Relaxed structures: V3Sb

In V3Sb, one Sb atom in 8 was replaced by Si or Ga. All runs used one cell of 32 atoms, in which the atoms and the lattice relaxed.

V3Sb (Pm-3n), relaxed in r2SCAN+SOC (our DFT code):
{"group": "Pm-3n", "cell": {"a": 4.904}, "sites": [["Sb", "2a", 0, 0, 0], ["V", "6d", 0, 0.25, 0.5]]}

V3Sb (Pm-3n), relaxed in r2SCAN-L (VASP):
{"group": "Pm-3n", "cell": {"a": 4.915}, "sites": [["Sb", "2a", 0, 0, 0], ["V", "6d", 0, 0.25, 0.5]]}

V3Sb (Pm-3n), relaxed in HSEsol (our DFT code):
{"group": "Pm-3n", "cell": {"a": 4.836}, "sites": [["Sb", "2a", 0, 0, 0], ["V", "6d", 0, 0.25, 0.5]]}

Si substituting for Sb in V3Sb (Pm-3n), 1 in 8, relaxed in r2SCAN (our DFT code):
{"group": "Im-3", "cell": {"a": 9.76}, "sites": [["Sb", "6b", 0, 0, 0.5], ["Sb", "8c", 0.25, 0.25, 0.25], ["Si", "2a", 0, 0, 0], ["V", "24g", 0, 0.2418, 0.1207], ["V", "24g", 0, 0.2498, 0.3765]]}

Si substituting for Sb in V3Sb (Pm-3n), 1 in 8, relaxed in PBEsol (our DFT code):
{"group": "Im-3", "cell": {"a": 9.693}, "sites": [["Sb", "6b", 0, 0, 0.5], ["Sb", "8c", 0.25, 0.25, 0.25], ["Si", "2a", 0, 0, 0], ["V", "24g", 0, 0.242, 0.1209], ["V", "24g", 0, 0.2497, 0.3762]]}

Si substituting for Sb in V3Sb (Pm-3n), 1 in 8, relaxed in r2SCAN+SOC (our DFT code):
{"group": "Im-3", "cell": {"a": 9.759}, "sites": [["Sb", "6b", 0, 0, 0.5], ["Sb", "8c", 0.25, 0.25, 0.25], ["Si", "2a", 0, 0, 0], ["V", "24g", 0, 0.2418, 0.1208], ["V", "24g", 0, 0.2497, 0.3764]]}

Si substituting for Sb in V3Sb (Pm-3n), 1 in 8, relaxed in r2SCAN-L (VASP):
{"group": "Im-3", "cell": {"a": 9.779}, "sites": [["Sb", "6b", 0, 0, 0.5], ["Sb", "8c", 0.25, 0.25, 0.25], ["Si", "2a", 0, 0, 0], ["V", "24g", 0, 0.2417, 0.121], ["V", "24g", 0, 0.2497, 0.3761]]}

Si substituting for Sb in V3Sb (Pm-3n), 1 in 8, relaxed in HSE06 (our DFT code):
{"group": "Im-3", "cell": {"a": 9.703}, "sites": [["Sb", "6b", 0, 0, 0.5], ["Sb", "8c", 0.25, 0.25, 0.25], ["Si", "2a", 0, 0, 0], ["V", "24g", 0, 0.2421, 0.1203], ["V", "24g", 0, 0.2497, 0.377]]}

Si substituting for Sb in V3Sb (Pm-3n), 1 in 8, relaxed in HSEsol (our DFT code):
{"group": "Im-3", "cell": {"a": 9.626}, "sites": [["Sb", "6b", 0, 0, 0.5], ["Sb", "8c", 0.25, 0.25, 0.25], ["Si", "2a", 0, 0, 0], ["V", "24g", 0, 0.2423, 0.1203], ["V", "24g", 0, 0.2498, 0.377]]}

Ga substituting for Sb in V3Sb (Pm-3n), 1 in 8, relaxed in r2SCAN (our DFT code):
{"group": "Im-3", "cell": {"a": 9.779}, "sites": [["Ga", "2a", 0, 0, 0], ["Sb", "6b", 0, 0, 0.5], ["Sb", "8c", 0.25, 0.25, 0.25], ["V", "24g", 0, 0.2449, 0.1224], ["V", "24g", 0, 0.2499, 0.3751]]}

Ga substituting for Sb in V3Sb (Pm-3n), 1 in 8, relaxed in PBEsol (our DFT code):
{"group": "Im-3", "cell": {"a": 9.711}, "sites": [["Ga", "2a", 0, 0, 0], ["Sb", "6b", 0, 0, 0.5], ["Sb", "8c", 0.25, 0.25, 0.25], ["V", "24g", 0, 0.2451, 0.1224], ["V", "24g", 0, 0.2498, 0.3748]]}

Ga substituting for Sb in V3Sb (Pm-3n), 1 in 8, relaxed in r2SCAN+SOC (our DFT code):
{"group": "Im-3", "cell": {"a": 9.778}, "sites": [["Ga", "2a", 0, 0, 0], ["Sb", "6b", 0, 0, 0.5], ["Sb", "8c", 0.25, 0.25, 0.25], ["V", "24g", 0, 0.245, 0.1225], ["V", "24g", 0, 0.2498, 0.3749]]}

Ga substituting for Sb in V3Sb (Pm-3n), 1 in 8, relaxed in r2SCAN-L (VASP):
{"group": "Im-3", "cell": {"a": 9.8}, "sites": [["Ga", "2a", 0, 0, 0], ["Sb", "6b", 0, 0, 0.5], ["Sb", "8c", 0.25, 0.25, 0.25], ["V", "24g", 0, 0.2448, 0.1227], ["V", "24g", 0, 0.2498, 0.3748]]}

Ga substituting for Sb in V3Sb (Pm-3n), 1 in 8, relaxed in HSE06 (our DFT code):
{"group": "Im-3", "cell": {"a": 9.724}, "sites": [["Ga", "2a", 0, 0, 0], ["Sb", "6b", 0, 0, 0.5], ["Sb", "8c", 0.25, 0.25, 0.25], ["V", "24g", 0, 0.2452, 0.1228], ["V", "24g", 0, 0.2498, 0.3749]]}

Ga substituting for Sb in V3Sb (Pm-3n), 1 in 8, relaxed in HSEsol (our DFT code):
{"group": "Im-3", "cell": {"a": 9.645}, "sites": [["Ga", "2a", 0, 0, 0], ["Sb", "6b", 0, 0, 0.5], ["Sb", "8c", 0.25, 0.25, 0.25], ["V", "24g", 0, 0.2453, 0.1227], ["V", "24g", 0, 0.2499, 0.3749]]}
